Relaxed structures: KZn2BO3Cl2

In KZn2BO3Cl2, one Cl atom in 8 was replaced by S or Se. All runs used one cell of 36 atoms, in which the atoms and the lattice relaxed.

KZn2BO3Cl2 (R32), relaxed in PBEsol (VASP):
{"group": "R32", "cell": {"a": 4.962, "c": 25.935}, "sites": [["B", "3a", 0, 0, 0], ["Cl", "6c", 0, 0, 0.2188], ["K", "3b", 0, 0, 0.5], ["O", "9d", 0, 0.2778, 0], ["Zn", "6c", 0, 0, 0.3053]]}

S substituting for Cl in KZn2BO3Cl2 (R32), 1 in 8, spin-polarized, relaxed in PBEsol (VASP):
{"group": "R3", "cell": {"a": 9.917, "c": 26.042}, "sites": [["B", "3a", 0, 0, 0.9995], ["B", "9b", 0.1664, 0.3341, 0.3327], ["Cl", "3a", 0, 0, 0.2206], ["Cl", "9b", 0.0015, 0.5005, 0.7809], ["Cl", "9b", 0.1668, 0.3342, 0.5518], ["K", "3a", 0, 0, 0.5], ["K", "9b", 0.1692, 0.8303, 0.8358], ["O", "9b", 0.0009, 0.3607, 0.9995], ["O", "9b", 0.0281, 0.8325, 0.3338], ["O", "9b", 0.1395, 0.1386, 0.9996], ["O", "9b", 0.1698, 0.6958, 0.3312], ["S", "3a", 0, 0, 0.7816], ["Zn", "3a", 0, 0, 0.3069], ["Zn", "3a", 0, 0, 0.6967], ["Zn", "9b", 0.0012, 0.5005, 0.3047], ["Zn", "9b", 0.0013, 0.501, 0.6948]]}

Se substituting for Cl in KZn2BO3Cl2 (R32), 1 in 8, spin-polarized, relaxed in PBEsol (VASP):
{"group": "R3", "cell": {"a": 9.924, "c": 26.237}, "sites": [["B", "3a", 0, 0, 0.4993], ["B", "9b", 0.1663, 0.3338, 0.8323], ["Cl", "3a", 0, 0, 0.723], ["Cl", "9b", 0.0035, 0.5001, 0.2805], ["Cl", "9b", 0.1657, 0.335, 0.0519], ["K", "3a", 0, 0, 0.9997], ["K", "9b", 0.171, 0.8261, 0.3379], ["O", "9b", 0.0014, 0.361, 0.4991], ["O", "9b", 0.028, 0.8324, 0.8349], ["O", "9b", 0.1395, 0.1385, 0.4993], ["O", "9b", 0.1696, 0.6963, 0.8292], ["Se", "3a", 0, 0, 0.2826], ["Zn", "3a", 0, 0, 0.1937], ["Zn", "3a", 0, 0, 0.8089], ["Zn", "9b", 0.0005, 0.4996, 0.8043], ["Zn", "9b", 0.0023, 0.5011, 0.1949]]}
